Relaxed structures from a DFT study of interstitial Mo in YOF (R-3m)

They can include metastable forms and reference structures, such as a clean host or a free molecule. Learned potentials proposed many of the starting structures, and made any amorphous part.

A periodic cell (F22MoO22Y22, charge +4, atomic moments summing to 1.9 μB), relaxed in r2SCAN:
67
Lattice="7.5924 -6.5752 0 -7.5924 -2.1917 6.2998 -1.8981 -7.6711 -6.2998" pbc="T T T"
F 0.083 -8.659 -5.591
Y 1.804 -9.914 -4.793
Y 3.776 -13.198 -4.559
Y -1.885 -9.885 -4.54
O 0.051 -10.922 -4.004
O -1.905 -7.677 -4.021
O 3.81 -10.547 -3.919
O 2.253 -7.879 -3.899
Mo 3.806 -8.774 -2.867
O -0.005 -6.526 -2.357
O 0.03 -13.107 -2.317
O -5.683 -9.871 -2.28
O -1.864 -9.878 -2.29
O -3.81 -6.57 -2.35
O 2.093 -9.772 -2.18
O 5.534 -9.771 -2.173
O 3.808 -6.761 -2.215
Y -3.776 -10.966 -1.783
Y 0.044 -10.938 -1.756
Y -5.74 -7.699 -1.76
Y -1.899 -7.706 -1.781
Y -0.026 -4.327 -1.73
Y 3.8 -11.211 -1.468
Y 1.696 -7.516 -1.517
Y 5.919 -7.535 -1.504
F -1.806 -12.081 -0.743
F -7.648 -8.724 -0.701
F -3.791 -8.655 -0.741
F -0.014 -8.738 -0.71
F 3.809 -8.745 -0.711
F -1.87 -5.558 -0.659
F 1.915 -5.432 -0.665
F 0.067 -2.155 -0.652
F 1.874 -12.108 -0.618
F -3.776 -10.937 0.479
F -1.965 -14.241 0.745
F -0.026 -10.861 0.697
F -5.752 -7.77 0.749
F -1.843 -7.761 0.734
F 1.878 -7.68 0.724
F 5.713 -7.64 0.735
F -3.786 -4.413 0.748
F 0.019 -4.368 0.672
F 3.894 -4.384 0.714
Y -1.785 -12.085 1.507
Y -3.787 -8.636 1.532
Y -7.675 -8.723 1.699
Y 0.051 -8.741 1.737
Y 3.812 -8.784 1.776
Y -5.703 -5.474 1.783
Y -1.849 -5.471 1.761
Y 1.916 -5.457 1.752
O 1.909 -9.866 2.294
O -3.792 -6.596 2.298
O 0.037 -6.566 2.282
O 3.796 -6.594 2.282
O -7.635 -6.535 2.297
O -1.876 -3.285 2.261
O -2.206 -10.05 2.4
O 0.024 -8.754 3.952
O -5.712 -5.503 4.01
O -1.892 -5.488 4.004
Y -3.782 -6.585 4.533
Y 0.033 -6.532 4.518
Y -5.654 -3.285 4.542
F -3.842 -4.447 5.549
F -1.868 -7.639 5.619

A periodic cell (F22MoO22Y22, charge +2), relaxed in r2SCAN:
67
Lattice="7.5924 -6.5752 0 -7.5924 -2.1917 6.2998 -1.8981 -7.6711 -6.2998" pbc="T T T"
F -0.008 -8.772 -5.631
Y 1.772 -9.95 -4.698
Y 3.78 -13.145 -4.557
Y -1.923 -9.873 -4.572
O -0.038 -10.986 -4.017
O 3.791 -10.866 -3.971
O -1.91 -7.676 -4.04
O 1.981 -7.734 -3.979
Mo 3.79 -8.774 -3.163
O 1.982 -9.817 -2.354
O -0.012 -13.142 -2.299
O -5.7 -9.875 -2.317
O -1.893 -9.876 -2.312
O 5.598 -9.813 -2.348
O -3.814 -6.631 -2.307
O -0.051 -6.56 -2.317
Y -3.795 -10.971 -1.772
Y 0.013 -10.951 -1.771
Y -5.736 -7.698 -1.757
Y -1.913 -7.705 -1.771
Y -0.027 -4.362 -1.753
Y 3.787 -11.11 -1.632
Y 1.761 -7.601 -1.637
Y 5.804 -7.597 -1.63
F 3.784 -8.765 -0.872
F -5.675 -12.062 -0.71
F 1.878 -12.055 -0.69
F -1.911 -12.038 -0.706
F -7.592 -8.774 -0.688
F -3.805 -8.812 -0.707
F -0.013 -8.786 -0.701
F -1.908 -5.487 -0.695
F 1.884 -5.473 -0.706
F -0.01 -2.195 -0.696
F -1.898 -14.266 0.678
F -0.003 -10.952 0.675
F -5.701 -7.674 0.667
F -1.894 -7.681 0.663
F 1.894 -7.7 0.679
F 5.655 -7.675 0.689
F -0.014 -4.388 0.657
F 3.795 -4.407 0.663
F -3.803 -4.349 0.679
F -3.799 -10.972 0.845
Y -1.778 -12.137 1.611
Y -3.803 -8.627 1.603
Y -7.578 -8.802 1.726
Y -0.028 -8.784 1.742
Y 3.78 -8.766 1.745
Y -5.695 -5.458 1.744
Y -1.872 -5.463 1.731
Y 1.877 -5.501 1.728
O -1.996 -9.919 2.329
O 1.876 -9.861 2.284
O -7.559 -6.603 2.288
O -0.004 -6.593 2.272
O 3.779 -6.575 2.279
O -3.793 -6.531 2.279
O -1.905 -3.287 2.29
O -3.807 -8.87 3.943
O 0.024 -8.752 3.989
O -5.7 -5.486 4.011
O -1.898 -5.492 3.995
Y -3.799 -6.593 4.529
Y 0.006 -6.563 4.544
Y -5.68 -3.29 4.545
F -1.911 -7.662 5.608

A periodic cell (F22MoO22Y22), relaxed in r2SCAN:
67
Lattice="7.5924 -6.5752 0 -7.5924 -2.1917 6.2998 -1.8981 -7.6711 -6.2998" pbc="T T T"
F -0.004 -8.745 -5.637
Y 1.879 -9.887 -4.725
Y -1.888 -9.853 -4.568
Y 3.809 -13.105 -4.534
O 0.003 -10.954 -4.026
O 3.803 -10.875 -4.005
O 1.964 -7.713 -4.007
O -1.864 -7.648 -4
Mo 3.797 -8.768 -3.156
O 0.017 -13.142 -2.315
O -1.881 -9.861 -2.318
O 1.973 -9.823 -2.3
O 5.626 -9.821 -2.292
O -3.789 -6.568 -2.302
O 0.002 -6.554 -2.285
O -5.695 -9.869 -2.237
Y -3.778 -10.969 -1.815
Y 0.045 -10.935 -1.782
Y -1.885 -7.669 -1.76
Y -0.04 -4.364 -1.759
Y -5.702 -7.663 -1.743
Y 3.795 -10.997 -1.589
Y 1.861 -7.65 -1.582
Y 5.72 -7.645 -1.578
F -1.816 -12.076 -0.761
F 1.872 -12.06 -0.677
F -7.597 -8.75 -0.689
F -0.017 -8.788 -0.684
F -3.776 -8.697 -0.745
F -1.886 -5.484 -0.669
F 1.911 -5.462 -0.671
F 0.009 -2.212 -0.665
F 3.792 -8.726 -0.36
F -3.789 -10.978 0.356
F -1.908 -14.264 0.668
F 0.018 -10.937 0.679
F -5.707 -7.671 0.667
F -1.869 -7.67 0.676
F -3.815 -4.444 0.738
F 0.008 -4.4 0.684
F 3.813 -4.417 0.684
F 1.814 -7.652 0.76
F 5.767 -7.599 0.752
Y -1.861 -12.073 1.579
Y -3.794 -8.734 1.582
Y -1.889 -5.49 1.739
Y 1.89 -5.481 1.742
Y -7.551 -8.783 1.757
Y -0.041 -8.79 1.78
Y 3.78 -8.759 1.811
Y -5.704 -5.484 1.756
O -1.895 -3.284 2.233
O -1.968 -9.902 2.3
O 1.883 -9.869 2.315
O -7.595 -6.592 2.282
O -3.801 -6.584 2.294
O -0.015 -6.581 2.311
O 3.804 -6.57 2.301
O -3.801 -8.854 4
O 0.002 -8.77 4.022
O -5.724 -5.503 3.998
O -1.904 -5.485 3.995
Y -3.806 -6.624 4.528
Y 0.011 -6.574 4.554
Y -5.702 -3.297 4.566
F -3.862 -4.456 5.547
F -1.912 -7.639 5.612

A periodic cell (F22MoO22Y22, charge +1, atomic moments summing to 0.9 μB), relaxed in r2SCAN:
67
Lattice="7.5924 -6.5752 0 -7.5924 -2.1917 6.2998 -1.8981 -7.6711 -6.2998" pbc="T T T"
F -0.004 -8.75 -5.632
Y 1.822 -9.916 -4.713
Y -1.902 -9.859 -4.558
Y 3.803 -13.118 -4.543
O -0.006 -10.961 -4.01
O 3.801 -10.845 -4.002
O -1.874 -7.657 -4.002
O 1.994 -7.73 -4.007
Mo 3.797 -8.767 -3.15
O 0.011 -13.142 -2.31
O -5.693 -9.872 -2.264
O -1.886 -9.866 -2.302
O 1.998 -9.807 -2.3
O 5.601 -9.806 -2.296
O -3.797 -6.582 -2.31
O -0.004 -6.555 -2.296
Y -3.787 -10.964 -1.769
Y 0.036 -10.942 -1.768
Y -5.713 -7.68 -1.754
Y -1.892 -7.679 -1.759
Y -0.032 -4.358 -1.748
Y 3.795 -11.055 -1.599
Y 1.815 -7.619 -1.596
Y 5.771 -7.618 -1.592
F -1.83 -12.068 -0.733
F 1.876 -12.059 -0.683
F -7.594 -8.755 -0.69
F -0.016 -8.785 -0.691
F -3.785 -8.713 -0.728
F -1.886 -5.485 -0.68
F 1.906 -5.457 -0.682
F 0.006 -2.208 -0.672
F 3.802 -8.747 -0.499
F -3.798 -10.973 0.497
F -1.903 -14.27 0.679
F 0.018 -10.94 0.686
F -5.705 -7.667 0.677
F -1.872 -7.668 0.68
F 1.83 -7.659 0.73
F 5.748 -7.611 0.734
F -3.805 -4.434 0.723
F 0.004 -4.396 0.684
F 3.811 -4.412 0.688
Y -1.812 -12.107 1.592
Y -3.793 -8.67 1.595
Y -7.557 -8.792 1.745
Y -1.877 -5.47 1.75
Y 1.888 -5.489 1.742
Y -0.033 -8.784 1.765
Y 3.79 -8.763 1.765
Y -5.698 -5.471 1.756
O -1.995 -9.92 2.297
O 1.888 -9.86 2.299
O -7.585 -6.595 2.293
O -3.793 -6.567 2.305
O -0.009 -6.583 2.307
O 3.799 -6.577 2.288
O -1.897 -3.279 2.26
O -3.799 -8.878 3.997
O 0.008 -8.765 4.007
O -5.716 -5.494 3.999
O -1.898 -5.478 4.008
Y -3.801 -6.607 4.539
Y 0.013 -6.565 4.554
Y -5.688 -3.292 4.555
F -1.911 -7.643 5.608
F -3.846 -4.442 5.564

A periodic cell (F22MoO22Y22, charge +3, atomic moments summing to 0.9 μB), relaxed in r2SCAN:
67
Lattice="7.5924 -6.5752 0 -7.5924 -2.1917 6.2998 -1.8981 -7.6711 -6.2998" pbc="T T T"
F -0.006 -8.77 -5.633
Y 1.717 -9.981 -4.746
Y -1.933 -9.878 -4.564
Y 3.777 -13.15 -4.55
O -0.038 -10.989 -4.016
O 3.777 -10.814 -3.967
O 2.016 -7.772 -3.976
O -1.912 -7.676 -4.04
Mo 3.788 -8.773 -3.164
O 2.016 -9.795 -2.379
O 5.561 -9.773 -2.351
O -0.013 -13.139 -2.299
O -5.701 -9.874 -2.314
O -1.89 -9.877 -2.311
O -3.813 -6.62 -2.309
O -0.038 -6.56 -2.324
Y -3.795 -10.969 -1.779
Y 0.005 -10.957 -1.767
Y -5.741 -7.698 -1.756
Y -1.913 -7.705 -1.775
Y -0.016 -4.363 -1.746
Y 3.782 -11.127 -1.608
Y 1.742 -7.593 -1.616
Y 5.86 -7.564 -1.581
F 3.784 -8.767 -0.892
F -5.672 -12.066 -0.72
F -1.908 -12.034 -0.707
F 1.871 -12.043 -0.688
F -7.6 -8.771 -0.685
F -3.805 -8.808 -0.711
F -0.002 -8.793 -0.707
F -1.901 -5.482 -0.706
F 1.895 -5.476 -0.715
F -0.009 -2.199 -0.693
F -1.909 -14.262 0.688
F -0.013 -10.944 0.679
F -5.707 -7.68 0.678
F -1.886 -7.694 0.661
F 1.893 -7.704 0.679
F 5.656 -7.671 0.693
F -3.804 -4.353 0.683
F -0.007 -4.391 0.657
F 3.799 -4.408 0.664
F -3.799 -10.971 0.864
Y -1.758 -12.145 1.588
Y -3.798 -8.61 1.58
Y -7.592 -8.799 1.718
Y -0.02 -8.78 1.74
Y -5.695 -5.457 1.747
Y -1.867 -5.464 1.729
Y 1.874 -5.513 1.731
Y 3.78 -8.768 1.752
O 1.874 -9.861 2.284
O -7.569 -6.602 2.297
O -0.002 -6.598 2.272
O 3.781 -6.574 2.28
O -3.794 -6.542 2.281
O -1.906 -3.288 2.287
O -2.032 -9.943 2.351
O -3.792 -8.923 3.939
O 0.023 -8.749 3.989
O -5.696 -5.487 4.013
O -1.899 -5.492 3.992
Y -3.793 -6.588 4.522
Y 0.008 -6.553 4.542
Y -5.675 -3.285 4.537
F -1.916 -7.659 5.609

A periodic cell (F22MoO22Y22, charge +5, atomic moments summing to 0.9 μB), relaxed in r2SCAN:
67
Lattice="7.5924 -6.5752 0 -7.5924 -2.1917 6.2998 -1.8981 -7.6711 -6.2998" pbc="T T T"
F -0.014 -8.683 -5.66
Y 1.69 -9.894 -4.922
Y 3.777 -13.168 -4.561
Y -1.902 -9.884 -4.526
O 3.782 -10.366 -4.174
O 0.053 -10.91 -3.991
O 2.189 -7.85 -4.015
O -1.881 -7.642 -4.021
Mo 3.797 -8.77 -3.143
O -3.795 -6.401 -2.386
O -0.016 -13.105 -2.32
O -1.877 -9.849 -2.303
O 5.41 -9.691 -2.284
O 0.04 -6.56 -2.335
O -5.708 -9.842 -2.23
O 2.229 -9.676 -2.212
O 3.808 -7.17 -2.118
Y -3.786 -10.953 -1.841
Y 0.007 -10.945 -1.769
Y -5.752 -7.632 -1.785
Y -1.898 -7.642 -1.819
Y 0.03 -4.383 -1.713
Y 1.679 -7.601 -1.436
Y 5.908 -7.636 -1.384
Y 3.806 -11.093 -1.317
F -3.795 -8.54 -0.877
F -1.831 -12.056 -0.779
F 1.848 -12.026 -0.654
F -0.017 -8.811 -0.7
F -7.664 -8.716 -0.705
F -1.829 -5.462 -0.675
F 1.986 -5.483 -0.711
F 0.019 -2.27 -0.644
F 3.914 -8.954 -0.344
F -3.884 -10.784 0.344
F -1.988 -14.24 0.707
F 0.014 -10.908 0.693
F -5.761 -7.694 0.676
F -1.847 -7.704 0.654
F 0.073 -4.429 0.699
F 3.875 -4.359 0.716
F 1.839 -7.673 0.767
F 5.773 -7.599 0.813
F -3.796 -4.617 0.877
Y -3.804 -8.639 1.32
Y -1.686 -12.116 1.425
Y -7.631 -8.76 1.704
Y -0.001 -8.78 1.764
Y 3.788 -8.772 1.836
Y -5.695 -5.511 1.815
Y -1.838 -5.519 1.782
Y 1.899 -5.48 1.764
O -2.227 -10.048 2.226
O -1.882 -3.309 2.226
O 1.88 -9.879 2.298
O -7.637 -6.582 2.325
O 0.021 -6.619 2.312
O 3.802 -6.567 2.287
O -3.797 -6.755 2.384
O -0.046 -8.812 3.985
O -5.712 -5.508 4.017
O -1.902 -5.487 4.008
Y 0.003 -6.572 4.527
Y -5.688 -3.266 4.521
Y -3.777 -6.557 4.557
F -3.869 -4.451 5.482
F -1.973 -7.693 5.577

A periodic cell (F22MoO22Y22, charge +6), relaxed in r2SCAN:
67
Lattice="7.5924 -6.5752 0 -7.5924 -2.1917 6.2998 -1.8981 -7.6711 -6.2998" pbc="T T T"
F 0.121 -8.724 -5.745
Y 1.844 -9.91 -4.464
Y 3.49 -13.089 -4.356
O -0.448 -10.88 -4.039
O 3.711 -11.023 -3.916
O 1.907 -7.801 -3.893
Mo -2.107 -10.255 -3.814
O -1.732 -8.308 -3.835
O 0.065 -13.145 -2.316
O 1.789 -10.057 -2.244
O 5.639 -10.084 -2.242
O 3.732 -6.755 -2.247
O -3.785 -6.738 -2.236
O -0.052 -6.707 -2.219
O -1.984 -10.015 -1.982
Y 5.502 -7.955 -1.857
Y -5.664 -7.844 -1.668
Y -0.025 -4.515 -1.66
Y 3.763 -11.09 -1.633
Y 1.831 -7.841 -1.636
Y -1.887 -7.736 -1.564
Y 0.093 -11.124 -1.429
Y -3.905 -11.134 -1.31
F 0.083 -2.366 -0.863
F -5.705 -12.27 -0.611
F 1.96 -12.197 -0.559
F -3.85 -8.941 -0.573
F -0.032 -8.915 -0.575
F 3.76 -8.9 -0.617
F -7.589 -8.763 -0.617
F -1.973 -5.653 -0.625
F 1.87 -5.67 -0.618
F -1.911 -12.3 -0.533
F 5.461 -6.271 -0.176
Y -0.093 -0.526 0.243
F -1.898 -7.849 0.74
F -0.057 -4.617 0.689
F 0.013 -11.12 0.793
F -5.638 -7.794 0.807
F 1.852 -7.808 0.778
F -2.011 -14.781 0.865
F -3.845 -11.11 0.883
F -3.637 -4.431 0.879
F 3.595 -4.434 0.902
O -1.446 -2.044 1.199
Y -1.888 -5.748 1.625
Y 3.727 -8.852 1.724
Y 1.788 -5.676 1.726
Y -1.894 -12.231 1.832
Y -3.794 -8.874 1.816
Y -0.018 -8.937 1.82
Y -5.641 -5.638 1.801
Y -7.402 -8.802 1.898
O -1.892 -10.033 2.323
O 1.887 -9.984 2.322
O -7.584 -6.697 2.336
O -0.051 -6.754 2.425
O -3.691 -6.695 2.439
O 3.711 -6.739 2.356
O -1.361 -3.945 2.901
O -5.659 -5.691 4.031
O -3.654 -2.41 3.986
O -0.033 -8.872 4.325
Y -5.518 -3.555 4.461
Y 0.19 -6.611 4.572
F -1.918 -5.908 4.58
Y -3.941 -6.849 4.68

A periodic cell (F22MoO22Y22, charge +5, atomic moments summing to 0.9 μB), relaxed in r2SCAN:
67
Lattice="7.5924 -6.5752 0 -7.5924 -2.1917 6.2998 -1.8981 -7.6711 -6.2998" pbc="T T T"
F 0.106 -8.621 -5.602
Y 1.831 -9.899 -4.893
Y 3.767 -13.216 -4.557
Y -1.858 -9.88 -4.55
O 0.113 -10.876 -3.992
O -1.901 -7.67 -4.016
O 3.805 -10.47 -3.928
O 2.354 -7.956 -3.877
Mo 3.801 -8.825 -2.796
O -3.809 -6.592 -2.351
O 0.024 -6.513 -2.377
O 0.035 -13.097 -2.327
O -5.691 -9.875 -2.286
O -1.853 -9.885 -2.304
O 3.81 -6.81 -2.214
O 2.245 -9.775 -2.054
O 5.385 -9.77 -2.052
Y -3.778 -10.958 -1.831
Y 0.045 -10.944 -1.761
Y -5.756 -7.722 -1.77
Y -1.877 -7.731 -1.793
Y -0.019 -4.328 -1.724
Y 1.704 -7.466 -1.474
Y 5.923 -7.501 -1.461
Y 3.801 -11.327 -1.352
F -1.798 -12.082 -0.799
F 0.022 -8.743 -0.757
F -3.794 -8.645 -0.751
F -7.673 -8.711 -0.72
F 1.931 -5.408 -0.67
F 0.059 -2.155 -0.675
F 1.846 -12.134 -0.589
F 3.809 -8.643 -0.59
F -1.836 -5.589 -0.644
F -3.783 -10.955 0.409
F -2.006 -14.23 0.729
F -0.063 -10.831 0.683
F -1.827 -7.816 0.737
F 1.855 -7.637 0.744
F 0.053 -4.353 0.672
F 3.916 -4.377 0.708
F -5.779 -7.804 0.789
F 5.756 -7.619 0.757
F -3.788 -4.45 0.806
Y -1.826 -12.064 1.411
Y -3.788 -8.651 1.504
Y -7.732 -8.681 1.679
Y 0.082 -8.721 1.719
Y 3.817 -8.78 1.764
Y -5.73 -5.484 1.803
Y -1.837 -5.477 1.768
Y 1.932 -5.432 1.757
O -1.862 -3.28 2.231
O 1.91 -9.87 2.279
O -3.795 -6.626 2.292
O 3.795 -6.594 2.28
O -7.712 -6.488 2.311
O 0.044 -6.549 2.275
O -2.3 -10.125 2.425
O 0.001 -8.759 3.926
O -5.725 -5.513 4.002
O -1.898 -5.485 3.99
Y -3.778 -6.583 4.51
Y 0.03 -6.532 4.491
Y -5.668 -3.282 4.518
F -3.858 -4.455 5.493
F -1.883 -7.63 5.605

A periodic cell (F22MoO22Y22, charge +5, atomic moments summing to 0.9 μB), relaxed in r2SCAN:
67
Lattice="7.5924 -6.5752 0 -7.5924 -2.1917 6.2998 -1.8981 -7.6711 -6.2998" pbc="T T T"
F -0.038 -8.886 -5.498
Y 3.749 -13.313 -4.581
Y 1.802 -10.109 -4.538
Y -1.924 -9.975 -4.52
Y -0.013 -6.734 -4.485
O -0.029 -11.102 -3.892
O -1.964 -7.761 -3.902
O 3.691 -11.216 -3.767
O 1.823 -8.024 -3.751
O -1.922 -10.04 -2.26
O -0.155 -13.275 -2.203
O 5.715 -10.086 -2.157
O -5.743 -10.024 -2.196
O -0.008 -6.66 -2.203
O 3.754 -6.593 -2.246
F 1.808 -10.134 -2.021
Y -6.058 -7.932 -1.782
Y -1.722 -7.928 -1.762
Y -3.865 -11.122 -1.658
O -3.894 -6.921 -1.721
Y 0.047 -4.496 -1.664
Y -0.207 -11.159 -1.617
Y 3.871 -10.995 -1.595
Y 5.707 -7.818 -1.612
Y 1.857 -7.686 -1.534
F 3.721 -8.848 -0.792
F -2.011 -12.2 -0.598
F -7.715 -8.906 -0.579
F -0.022 -8.887 -0.607
F 1.859 -5.593 -0.574
F -0.007 -2.317 -0.622
F -5.759 -12.178 -0.548
F -3.456 -9.054 -0.47
F 2.047 -12.378 -0.353
F -2.127 -5.784 -0.433
Mo -3.965 -7.131 0.184
O -5.441 -8.123 0.546
F -0.05 -11.08 0.718
F 5.634 -7.828 0.748
F -0.041 -4.485 0.725
F 3.757 -4.533 0.744
F -3.865 -4.281 0.716
F -1.965 -14.393 0.788
F -3.862 -11.287 0.843
F 1.889 -7.794 0.784
F -2.119 -7.828 0.925
Y -1.933 -12.32 1.839
Y 3.764 -8.865 1.824
Y 1.837 -5.598 1.806
Y -0.066 -8.87 1.867
O -3.858 -6.459 1.879
Y -5.919 -5.363 1.906
Y -1.765 -5.435 1.87
Y -3.85 -9.374 1.994
O -7.578 -6.731 2.333
O -1.894 -10.15 2.43
O 1.805 -9.881 2.441
O -0.046 -6.689 2.361
O 3.774 -6.654 2.385
O -1.913 -3.355 2.405
O -0.079 -8.876 4.112
O -5.662 -5.612 4.067
O -2.033 -5.634 4.054
Y -0.133 -6.727 4.667
Y -5.76 -3.406 4.707
Y -3.839 -6.681 4.771
F -1.963 -7.808 5.738

A periodic cell (F22MoO22Y22, charge +4, atomic moments summing to 1.8 μB), relaxed in r2SCAN:
67
Lattice="7.5924 -6.5752 0 -7.5924 -2.1917 6.2998 -1.8981 -7.6711 -6.2998" pbc="T T T"
F 0.01 -8.763 -5.614
Y 3.771 -13.139 -4.545
Y -1.92 -9.868 -4.534
Y 1.88 -9.848 -4.53
O -0.011 -10.932 -4.008
O 3.797 -10.93 -4.016
O -1.913 -7.663 -3.975
O 0.22 -6.425 -2.356
O -0.012 -13.137 -2.301
O 1.884 -9.872 -2.286
O -5.695 -9.841 -2.291
O -1.92 -9.831 -2.279
O 5.682 -9.835 -2.303
O -3.791 -6.564 -2.294
Y -0.055 -10.966 -1.754
Y 3.791 -10.972 -1.768
Y -3.798 -10.928 -1.751
Y -5.7 -7.648 -1.783
Y -1.912 -7.657 -1.745
Y 5.709 -7.636 -1.715
Y 1.891 -7.846 -1.537
Y -0.165 -4.272 -1.542
F 1.885 -12.063 -0.706
F -5.74 -12.023 -0.692
F -1.914 -12.039 -0.67
F -7.572 -8.759 -0.713
F -3.798 -8.725 -0.702
F -0.04 -8.707 -0.682
F 3.822 -8.721 -0.699
F -1.888 -5.503 -0.699
F 1.894 -5.456 -0.735
F 0.026 -2.159 -0.711
F -1.908 -14.229 0.679
F -3.814 -10.963 0.696
F -0.022 -10.923 0.688
F 1.897 -7.671 0.725
F 5.719 -7.661 0.684
F -1.911 -7.635 0.706
F -3.776 -4.373 0.663
F -0.04 -4.368 0.72
F 3.797 -4.331 0.732
F -5.7 -7.669 0.873
Y -7.781 -8.866 1.543
Y -5.698 -5.239 1.537
Y -3.614 -8.869 1.552
Y -1.896 -12.071 1.733
Y 0.001 -8.71 1.775
Y 3.844 -8.72 1.753
Y -1.915 -5.466 1.757
Y 1.886 -5.454 1.751
O -1.882 -9.868 2.329
O 1.907 -9.819 2.317
O -5.698 -9.656 2.337
O -7.427 -6.658 2.316
O -3.985 -6.662 2.331
O -0.023 -6.542 2.29
O 3.793 -6.546 2.288
O -1.903 -3.292 2.297
Mo -5.701 -7.655 3.084
O -5.703 -5.72 3.94
O 0.004 -8.745 4.028
O -4.02 -8.62 3.951
O -1.901 -5.459 3.996
Y 0.013 -6.54 4.545
Y -5.681 -3.249 4.55
Y -3.646 -6.457 4.766
F -1.926 -7.683 5.613

A periodic cell (F22MoO22Y22, charge +3, atomic moments summing to 0.9 μB), relaxed in r2SCAN:
67
Lattice="7.5924 -6.5752 0 -7.5924 -2.1917 6.2998 -1.8981 -7.6711 -6.2998" pbc="T T T"
F 0.009 -8.728 -5.632
Y 1.734 -9.953 -4.76
Y 3.777 -13.132 -4.56
Y -1.928 -9.861 -4.562
O -0.027 -10.959 -4.028
O 3.77 -10.754 -3.966
O 2.068 -7.779 -3.993
O -1.913 -7.657 -4.047
Mo 3.794 -8.745 -3.117
O 2.014 -9.775 -2.36
O 0.004 -13.115 -2.318
O -5.696 -9.856 -2.307
O -1.884 -9.855 -2.307
O 5.57 -9.757 -2.331
O -3.809 -6.587 -2.329
O -0.027 -6.537 -2.347
Y -3.786 -10.948 -1.752
Y 0.013 -10.933 -1.774
Y -5.734 -7.677 -1.765
Y -1.908 -7.682 -1.783
Y -0.022 -4.338 -1.757
Y 3.789 -11.116 -1.601
Y 1.744 -7.567 -1.613
Y 5.874 -7.538 -1.581
F 3.789 -8.738 -0.905
F -5.699 -12.068 -0.736
F -1.864 -12.037 -0.73
F 1.876 -12.035 -0.682
F -0.004 -8.756 -0.711
F -7.611 -8.737 -0.697
F -3.802 -8.738 -0.727
F -1.896 -5.481 -0.708
F 1.892 -5.449 -0.711
F 0.008 -2.166 -0.693
F -1.923 -14.238 0.696
F -3.764 -10.953 0.711
F -0.015 -10.903 0.68
F -5.718 -7.674 0.686
F -1.874 -7.681 0.667
F 1.9 -7.686 0.677
F 5.658 -7.654 0.687
F -0.011 -4.364 0.651
F 3.815 -4.392 0.663
F -3.795 -4.325 0.677
Y -1.783 -12.101 1.577
Y -3.79 -8.586 1.564
Y -7.607 -8.762 1.703
Y -0.004 -8.751 1.729
Y 1.885 -5.487 1.723
Y -5.702 -5.437 1.742
Y -1.862 -5.438 1.73
Y 3.79 -8.754 1.759
O 1.884 -9.841 2.283
O -7.585 -6.568 2.282
O 0.007 -6.57 2.267
O 3.789 -6.562 2.275
O -3.794 -6.52 2.269
O -1.9 -3.267 2.292
O -2.059 -9.925 2.35
O -3.793 -8.889 3.947
O 0.027 -8.729 3.973
O -5.703 -5.474 4
O -1.896 -5.469 3.992
Y -3.792 -6.571 4.513
Y 0.019 -6.525 4.531
Y -5.671 -3.269 4.533
F -1.903 -7.639 5.603
